Relaxed structures: Ca3STe2

In Ca3STe2, every Ca atom was replaced by Mg, Zn or Cd. Each began in the structure of Ca3STe2, and the atoms and the lattice relaxed within its symmetry.

Ca3STe2 (P-3m1), relaxed in vdW-DF-cx (VASP):
{"group": "P-3m1", "cell": {"a": 4.294, "c": 10.605}, "sites": [["Ca", "1a", 0, 0, 0], ["Ca", "2d", "1/3", "2/3", 0.3553], ["S", "1b", 0, 0, 0.5], ["Te", "2d", "1/3", "2/3", 0.8228]]}

Ca3STe2 (P-3m1), relaxed in MS-B86bl (VASP):
{"group": "P-3m1", "cell": {"a": 4.394, "c": 10.858}, "sites": [["Ca", "1a", 0, 0, 0], ["Ca", "2d", "1/3", "2/3", 0.3541], ["S", "1b", 0, 0, 0.5], ["Te", "2d", "1/3", "2/3", 0.8233]]}

Mg3STe2 (P-3m1), relaxed in r2SCAN (our DFT code):
{"group": "P-3m1", "cell": {"a": 4.037, "c": 9.901}, "sites": [["Mg", "1a", 0, 0, 0], ["Mg", "2d", "1/3", "2/3", 0.3551], ["S", "1b", 0, 0, 0.5], ["Te", "2d", "1/3", "2/3", 0.8228]]}

Mg3STe2 (P-3m1), relaxed in vdW-DF-cx (VASP):
{"group": "P-3m1", "cell": {"a": 4.026, "c": 9.873}, "sites": [["Mg", "1a", 0, 0, 0], ["Mg", "2d", "1/3", "2/3", 0.3559], ["S", "1b", 0, 0, 0.5], ["Te", "2d", "1/3", "2/3", 0.8225]]}

Mg3STe2 (P-3m1), relaxed in MS-B86bl (VASP):
{"group": "P-3m1", "cell": {"a": 4.054, "c": 9.963}, "sites": [["Mg", "1a", 0, 0, 0], ["Mg", "2d", "1/3", "2/3", 0.3552], ["S", "1b", 0, 0, 0.5], ["Te", "2d", "1/3", "2/3", 0.8229]]}

Zn3STe2 (P-3m1), unstable to distortion according to a learned potential, relaxed in r2SCAN (our DFT code):
{"group": "P-3m1", "cell": {"a": 3.874, "c": 9.683}, "sites": [["S", "1b", 0, 0, 0.5], ["Te", "2d", "1/3", "2/3", 0.8237], ["Zn", "1a", 0, 0, 0], ["Zn", "2d", "1/3", "2/3", 0.3584]]}

Zn3STe2 (P-3m1), unstable to distortion according to a learned potential, relaxed in PBEsol (our DFT code):
{"group": "P-3m1", "cell": {"a": 3.815, "c": 9.656}, "sites": [["S", "1b", 0, 0, 0.5], ["Te", "2d", "1/3", "2/3", 0.8235], ["Zn", "1a", 0, 0, 0], ["Zn", "2d", "1/3", "2/3", 0.3606]]}

Zn3STe2 (P-3m1), unstable to distortion according to a learned potential, relaxed in vdW-DF-cx (VASP):
{"group": "P-3m1", "cell": {"a": 3.839, "c": 9.711}, "sites": [["S", "1b", 0, 0, 0.5], ["Te", "2d", "1/3", "2/3", 0.8235], ["Zn", "1a", 0, 0, 0], ["Zn", "2d", "1/3", "2/3", 0.3603]]}

Zn3STe2 (P-3m1), unstable to distortion according to a learned potential, relaxed in MS-B86bl (VASP):
{"group": "P-3m1", "cell": {"a": 3.853, "c": 9.73}, "sites": [["S", "1b", 0, 0, 0.5], ["Te", "2d", "1/3", "2/3", 0.8249], ["Zn", "1a", 0, 0, 0], ["Zn", "2d", "1/3", "2/3", 0.3571]]}

Cd3STe2 (P-3m1), unstable to distortion according to a learned potential, relaxed in r2SCAN (our DFT code):
{"group": "P-3m1", "cell": {"a": 4.148, "c": 10.232}, "sites": [["Cd", "1a", 0, 0, 0], ["Cd", "2d", "1/3", "2/3", 0.3552], ["S", "1b", 0, 0, 0.5], ["Te", "2d", "1/3", "2/3", 0.8229]]}

Cd3STe2 (P-3m1), unstable to distortion according to a learned potential, relaxed in vdW-DF-cx (VASP):
{"group": "P-3m1", "cell": {"a": 4.099, "c": 10.245}, "sites": [["Cd", "1a", 0, 0, 0], ["Cd", "2d", "1/3", "2/3", 0.3568], ["S", "1b", 0, 0, 0.5], ["Te", "2d", "1/3", "2/3", 0.8232]]}

Cd3STe2 (P-3m1), unstable to distortion according to a learned potential, relaxed in MS-B86bl (VASP):
{"group": "P-3m1", "cell": {"a": 4.137, "c": 10.309}, "sites": [["Cd", "1a", 0, 0, 0], ["Cd", "2d", "1/3", "2/3", 0.3543], ["S", "1b", 0, 0, 0.5], ["Te", "2d", "1/3", "2/3", 0.8242]]}

Cd3STe2 (P-3m1), held on the lattice of Ca3STe2, relaxed in r2SCAN (our DFT code):
{"group": "P-3m1", "cell": {"a": 4.34, "c": 10.705}, "sites": [["Cd", "1a", 0, 0, 0], ["Cd", "2d", "1/3", "2/3", 0.3542], ["S", "1b", 0, 0, 0.5], ["Te", "2d", "1/3", "2/3", 0.8231]]}

Cd3STe2 (P-3m1), held on the lattice of Ca3STe2, relaxed in PBEsol (our DFT code):
{"group": "P-3m1", "cell": {"a": 4.281, "c": 10.578}, "sites": [["Cd", "1a", 0, 0, 0], ["Cd", "2d", "1/3", "2/3", 0.3563], ["S", "1b", 0, 0, 0.5], ["Te", "2d", "1/3", "2/3", 0.8238]]}

Cd3STe2 (P-3m1), held on the lattice of Ca3STe2, relaxed in vdW-DF-cx (VASP):
{"group": "P-3m1", "cell": {"a": 4.294, "c": 10.604}, "sites": [["Cd", "1a", 0, 0, 0], ["Cd", "2d", "1/3", "2/3", 0.3564], ["S", "1b", 0, 0, 0.5], ["Te", "2d", "1/3", "2/3", 0.8235]]}

Cd3STe2 (P-3m1), held on the lattice of Ca3STe2, relaxed in MS-B86bl (VASP):
{"group": "P-3m1", "cell": {"a": 4.394, "c": 10.858}, "sites": [["Cd", "1a", 0, 0, 0], ["Cd", "2d", "1/3", "2/3", 0.353], ["S", "1b", 0, 0, 0.5], ["Te", "2d", "1/3", "2/3", 0.8243]]}
